Relaxed structures: Sc4IrCu2Al

Films of Sc4IrCu2Al with (10-10) faces were cut to different thicknesses. Each has the bulk's composition, and bare surfaces. Indices refer to the conventional cell of the ordered crystal (R-3m). On the cubic axes of the simpler crystal in which Al and Ir aren't told apart, (10-10) is of the type {211}. The in-plane lattice was held at the bulk's, and all atoms relaxed.

Sc4IrCu2Al (R-3m), relaxed in PBEsol:
{"group": "R-3m", "cell": {"a": 4.583, "c": 22.594}, "sites": [["Al", "3b", 0, 0, 0.5], ["Cu", "6c", 0, 0, 0.241], ["Ir", "3a", 0, 0, 0], ["Sc", "6c", 0, 0, 0.1186], ["Sc", "6c", 0, 0, 0.3704]]}

The (10-10) surface of Sc4IrCu2Al (R-3m), 4.0 Å film, relaxed in r2SCAN:
24
Lattice="4.621 0 0 0 22.7724 0 0 0 15.646" pbc="T T F"
Sc 2.31 21.908 6.287
Sc 2.31 4.897 6.378
Sc 2.31 15.753 6.407
Al 2.31 18.994 6.516
Sc 2.31 10.097 6.698
Cu 2.31 2.191 6.799
Ir 2.31 7.519 7.065
Cu 2.31 13.203 7.114
Cu 0 20.504 7.15
Sc 0 0.837 7.794
Al 0 3.795 7.823
Sc 0 12.494 7.814
Ir 0 15.182 7.823
Sc 0 17.869 7.832
Sc 0 6.754 7.852
Cu 0 9.86 8.496
Cu 2.31 17.16 8.532
Ir 2.31 0.072 8.581
Cu 2.31 5.4 8.847
Sc 2.31 20.267 8.948
Al 2.31 11.369 9.13
Sc 2.31 14.61 9.239
Sc 2.31 2.694 9.268
Sc 2.31 8.455 9.359

The (10-10) surface of Sc4IrCu2Al (R-3m), 4.0 Å film, relaxed in PBEsol:
24
Lattice="4.5831 0 0 0 22.5936 0 0 0 15.646" pbc="T T F"
Sc 2.292 21.76 6.317
Sc 2.292 4.858 6.365
Sc 2.292 15.653 6.412
Al 2.292 18.852 6.51
Sc 2.292 10.03 6.706
Cu 2.292 2.177 6.825
Ir 2.292 7.465 7.033
Cu 2.292 13.113 7.098
Cu 0 20.37 7.177
Sc 0 0.837 7.81
Al 0 3.766 7.823
Sc 0 6.694 7.836
Sc 0 12.389 7.827
Ir 0 15.062 7.823
Sc 0 17.735 7.819
Cu 0 9.755 8.469
Cu 2.292 17.012 8.548
Ir 2.292 0.066 8.613
Cu 2.292 5.354 8.821
Sc 2.292 20.095 8.94
Al 2.292 11.273 9.136
Sc 2.292 14.471 9.234
Sc 2.292 2.673 9.281
Sc 2.292 8.365 9.329

The (10-10) surface of Sc4IrCu2Al (R-3m), 5.3 Å film, relaxed in r2SCAN:
32
Lattice="4.621 0 0 0 22.7724 0 0 0 16.969" pbc="T T F"
Sc 2.31 5.002 6.283
Sc 2.31 10.163 6.618
Sc 2.31 21.838 6.638
Sc 2.31 15.721 6.673
Cu 2.31 2.238 6.826
Ir 2.31 7.548 6.765
Cu 2.31 13.03 6.946
Al 2.31 18.953 6.854
Al 0 3.886 7.595
Cu 0 20.359 7.57
Sc 0 0.989 7.671
Sc 0 6.848 7.667
Sc 0 12.267 7.717
Sc 0 17.608 7.679
Ir 0 14.999 7.992
Cu 0 9.644 8.098
Cu 2.31 5.538 8.871
Ir 2.31 0.183 8.977
Sc 2.31 2.915 9.252
Sc 2.31 8.334 9.302
Sc 2.31 14.192 9.298
Sc 2.31 20.346 9.29
Al 2.31 11.295 9.374
Cu 2.31 17.595 9.399
Cu 0 2.151 10.023
Cu 0 12.943 10.143
Al 0 19.001 10.115
Ir 0 7.634 10.204
Sc 0 16.116 10.331
Sc 0 22.233 10.296
Sc 0 5.018 10.351
Sc 0 10.179 10.686

The (10-10) surface of Sc4IrCu2Al (R-3m), 5.3 Å film, relaxed in PBEsol:
32
Lattice="4.5831 0 0 0 22.5936 0 0 0 16.969" pbc="T T F"
Sc 2.292 4.949 6.313
Sc 2.292 10.076 6.604
Sc 2.292 15.623 6.639
Sc 2.292 21.692 6.685
Ir 2.292 7.489 6.779
Cu 2.292 2.205 6.875
Cu 2.292 12.95 6.909
Al 2.292 18.822 6.868
Al 0 3.844 7.633
Cu 0 20.223 7.604
Sc 0 0.969 7.725
Sc 0 6.777 7.685
Sc 0 12.157 7.685
Sc 0 17.465 7.671
Ir 0 14.871 7.939
Cu 0 9.553 8.087
Cu 2.292 5.51 8.882
Ir 2.292 0.191 9.03
Sc 2.292 14.093 9.244
Sc 2.292 2.905 9.284
Sc 2.292 8.285 9.284
Al 2.292 11.219 9.336
Sc 2.292 20.191 9.297
Cu 2.292 17.433 9.365
Cu 0 2.113 10.06
Cu 0 12.857 10.094
Al 0 18.834 10.101
Ir 0 7.574 10.19
Sc 0 15.964 10.284
Sc 0 22.033 10.329
Sc 0 4.987 10.365
Sc 0 10.114 10.656

The (10-10) surface of Sc4IrCu2Al (R-3m), 6.6 Å film, relaxed in r2SCAN:
40
Lattice="4.621 0 0 0 22.7724 0 0 0 18.2919" pbc="T T F"
Sc 2.31 5.006 6.451
Sc 2.31 10.214 6.518
Sc 2.31 15.904 6.507
Al 2.31 18.965 6.469
Sc 2.31 21.912 6.635
Cu 2.31 2.144 6.832
Ir 2.31 7.563 6.792
Cu 2.31 13.15 6.764
Cu 0 20.52 7.453
Al 0 3.806 7.576
Sc 0 12.411 7.634
Sc 0 6.82 7.775
Ir 0 15.166 7.84
Sc 0 17.817 7.809
Sc 0 0.966 7.979
Cu 0 9.745 8.064
Ir 2.31 0 9.146
Al 2.31 11.386 9.146
Sc 2.31 14.309 9.127
Cu 2.31 17.163 9.052
Sc 2.31 19.942 9.068
Sc 2.31 2.83 9.224
Cu 2.31 5.61 9.24
Sc 2.31 8.464 9.165
Cu 0 13.028 10.228
Sc 0 21.806 10.312
Sc 0 4.955 10.483
Ir 0 7.606 10.452
Sc 0 15.953 10.516
Sc 0 10.361 10.658
Al 0 18.966 10.716
Cu 0 2.252 10.839
Cu 2.31 9.622 11.527
Ir 2.31 15.21 11.5
Cu 2.31 20.628 11.459
Sc 2.31 0.86 11.656
Al 2.31 3.807 11.823
Sc 2.31 6.868 11.785
Sc 2.31 12.558 11.774
Sc 2.31 17.766 11.841

The (10-10) surface of Sc4IrCu2Al (R-3m), 6.6 Å film, relaxed in PBEsol:
40
Lattice="4.5831 0 0 0 22.5936 0 0 0 18.2919" pbc="T T F"
Sc 2.292 4.953 6.461
Sc 2.292 10.127 6.536
Sc 2.292 15.782 6.527
Al 2.292 18.82 6.48
Sc 2.292 21.758 6.647
Ir 2.292 7.496 6.816
Cu 2.292 13.049 6.779
Cu 2.292 2.119 6.851
Cu 0 20.373 7.488
Al 0 3.788 7.628
Sc 0 12.3 7.656
Sc 0 6.756 7.791
Ir 0 15.039 7.844
Sc 0 17.67 7.806
Sc 0 0.955 7.983
Cu 0 9.647 8.072
Ir 2.292 0 9.146
Al 2.292 11.297 9.146
Sc 2.292 14.193 9.123
Cu 2.292 17.042 9.088
Sc 2.292 19.796 9.056
Sc 2.292 2.797 9.236
Cu 2.292 5.551 9.204
Sc 2.292 8.4 9.168
Cu 0 12.946 10.22
Sc 0 21.638 10.309
Ir 0 7.554 10.448
Sc 0 4.924 10.486
Sc 0 15.837 10.501
Sc 0 10.294 10.636
Al 0 18.805 10.664
Cu 0 2.221 10.804
Cu 2.292 20.475 11.44
Cu 2.292 9.544 11.513
Ir 2.292 15.097 11.476
Sc 2.292 0.835 11.645
Al 2.292 3.774 11.812
Sc 2.292 6.811 11.765
Sc 2.292 12.466 11.756
Sc 2.292 17.641 11.831
